Relaxed structures: Mo3WSi8

In Mo3WSi8, every Mo atom was replaced by V, Nb or Ta. Each began in the structure of Mo3WSi8, and the atoms and the lattice relaxed within its symmetry.

Nb3WSi8 (Immm), held on the lattice of Mo3WSi8, relaxed in PBE:
{"group": "Immm", "cell": {"a": 4.555, "b": 7.871, "c": 9.109}, "sites": [["Nb", "2d", 0, 0.5, 0], ["Nb", "4i", 0, 0, 0.2503], ["Si", "4g", 0, 0.1667, 0], ["Si", "4h", 0, 0.1689, 0.5], ["Si", "8l", 0, 0.3321, 0.2514], ["W", "2b", 0, 0.5, 0.5]]}
